Crystal record: Tb2Zn2MnO7 (P-421m)

The starting structure is that of Be2Dy2GeO7 (P-421m), with Dy replaced by Tb, Ge replaced by Mn, and Be replaced by Zn.

VASP relaxed the atoms and the lattice in PBE+U, with PBE PAW potentials (O, Mn_pv, Zn, Tb_3), a 520 eV cutoff, Gaussian smearing of 0.05 eV, U = 3.9 eV on Mn d and 3×3×4 k-points along the computed cell's own vectors. r2SCAN was run once at that geometry, with no U, from the same starting spins. The spins are collinear and spin–orbit coupling is left out, so no moment has an orbital part. An atom's moment is the part within a sphere round it, so the atoms' moments needn't add up to the cell's. In a test, such moments on V to Ni lay typically 0.2 to 0.4 μB from measured ordered moments. In a test, a search of spin orders like the one below ended with antiparallel spins for three in four known antiferromagnets, and with parallel ones for seven in eight ferromagnets.

Computing times, on virtual CPUs of a shared Intel Xeon server
Method | k-points | Work | Runs | Total CPU time
PBE+U (VASP) | 3×3×4 | 1 cell of 24 atoms, relaxed | 3 | 41 min
r2SCAN (VASP) | 3×3×4 | 1 cell of 24 atoms, fixed geometry | 1 | 38 min
A total includes any relaxation, mostly from another method's geometry, and further runs for band edges, spin states, other properties or references, whose cells and meshes can differ.

A machine-learned potential finds that the relaxed structure, once disturbed, distorts and gains about 47 meV per atom or more. The 4f electrons of Tb are frozen in the core, as in Tb³⁺, so no computed moment includes theirs. By Hund's rules the free ion has 9 μB, from spin and orbit together, and a crystal's field can lower that. The PBE+U formation energy is against the pure elements, each relaxed by the same method but with no U on Mn. It includes the fitted corrections of Wang et al. (2021) that the Materials Project uses: −0.687 eV for each O and −1.668 eV for each Mn. In a test on known compounds, such values lay typically 0.05 eV per atom from measured enthalpies, and over 0.18 in one case of ten. It doesn't show whether the crystal is stable against other compounds.

Net spin moment of the 24-atom cell, without the 4f electrons of Tb: PBE+U gives 6.00 μB, r2SCAN gives 6.00 μB
Formation energy: PBE+U gives −2.565 eV/atom
Volume: PBE+U gives 13.14 Å³ per atom

In PBE+U the state given has parallel spins, and a gap at the computed k-points. Its spins started with sizes of 5 μB on Mn. The crystal was first relaxed from a start with parallel spins, and one other pattern of signs was then tried at that geometry. The first state is the one given. The other had antiparallel spins that cancel, and lay 2 meV per atom of Mn above it. So small a difference leaves the true order open. The relaxation kept the symmetry of the atoms and their starting spins. Any distortions of under 0.02 Å were then averaged out.

The crystal is tetragonal (P-421m). Its 24-atom cell in POSCAR format:
Tb2Zn2MnO7
1.0
7.6348 0 0
0 7.6348 0
0 0 5.4098
O Mn Zn Tb
14 2 4 4
Direct
0.9098 0.8542 0.7708
0.1458 0.9098 0.2292
0.5902 0.3542 0.2292
0.4098 0.6458 0.2292
0.3542 0.4098 0.7708
0.6458 0.5902 0.7708
0 0.5 0.7698
0.5 0 0.2302
0.1387 0.3613 0.333
0.6387 0.1387 0.667
0.3613 0.8613 0.667
0.8613 0.6387 0.333
0.0902 0.1458 0.7708
0.8542 0.0902 0.2292
0.5 0.5 0
0 0 0
0.3563 0.8563 0.017
0.8563 0.6437 0.983
0.6437 0.1437 0.017
0.1437 0.3563 0.983
0.6585 0.8415 0.5109
0.1585 0.6585 0.4891
0.8415 0.3415 0.4891
0.3415 0.1585 0.5109

Spin moments in μB, without the 4f electrons of Tb, in the same order of atoms:
PBE+U: −0.02 −0.02 −0.02 −0.02 −0.02 −0.02 −0.02 −0.02 0.00 0.00 0.00 0.00 −0.02 −0.02 3.00 3.00 0.00 0.00 0.00 0.00 0.02 0.02 0.02 0.02
r2SCAN: 0.02 0.02 0.02 0.02 0.02 0.02 −0.01 −0.01 0.00 0.00 0.00 0.00 0.02 0.02 2.75 2.75 0.00 0.00 0.00 0.00 0.02 0.02 0.02 0.02